Computed properties of Ga4AlN4As (Imm2)

Ga4AlN4As was derived from Ga4AlP4As (Imm2; itself made from GaP by substitution) by replacing P by N.

We optimised the atoms and lattice with plane-wave r2SCAN in our DFT code, keeping the symmetry. For comparison we relaxed it with PBEsol+SOC (our DFT code) and rMS-RPBEl (VASP).

Computing times, on virtual CPUs of a shared AMD EPYC server
Method | k-points | One run
r2SCAN (our DFT code) | 9×9×9 | 2.4 min on 1 CPU
r2SCAN (VASP) | 9×9×9 | not given
PBEsol+SOC (our DFT code) | 9×9×9 | 96 s on 2 CPUs
r2SCAN+SOC (our DFT code) | 9×9×9 | 2.2 min on 4 CPUs
rMS-RPBEl (VASP) | 9×9×9 | not given
HSE06 (our DFT code) | 9×9×9 | 2.9 min on 12 CPUs
One run is the wall time to compute the 10-atom cell from scratch, at fixed geometry with those k-points, plus any analysis of its bands, orbitals and charges, which differs between methods.

rMS-RPBEl is a regularised meta-GGA “made simple”, meant for molecules on metals. The density of states is a broadened average over interpolated bands, and can be 20% or more from the value at the Fermi level itself.

The crystal is orthorhombic (Imm2). Its primitive cell in extended XYZ format, in Å:
10
Lattice="-3.3396 0 0 0 0 3.3409 -1.6698 11.6422 -1.6704" pbc="T T T"
Al -1.67 7.221 1.67
N -1.67 6.254 0
N -3.34 8.185 1.67
N -1.67 10.327 0
N -1.67 0.813 0
Ga -1.67 11.388 1.67
Ga -1.67 1.894 1.67
Ga -3.34 5.161 0
Ga -3.34 9.26 0
As -3.34 3.529 1.67

Formation energy (eV/atom): r2SCAN gives −0.585, PBEsol+SOC gives −0.509, rMS-RPBEl gives −0.330
Volume per atom (Å³): r2SCAN gives 12.99, PBEsol+SOC gives 13.00, rMS-RPBEl gives 13.26
Density of states at E_F (states/eV per atom): r2SCAN gives 0.06, PBEsol+SOC gives 0.10, rMS-RPBEl gives 0.08

It has no band gap in r2SCAN. It has none in HSE06 either. Local-orbital LDA in the program SIESTA disagrees on the formation energy, giving −0.812 eV/atom. Local-orbital PBEsol in the program CP2K has no result, as it failed a test of convergence.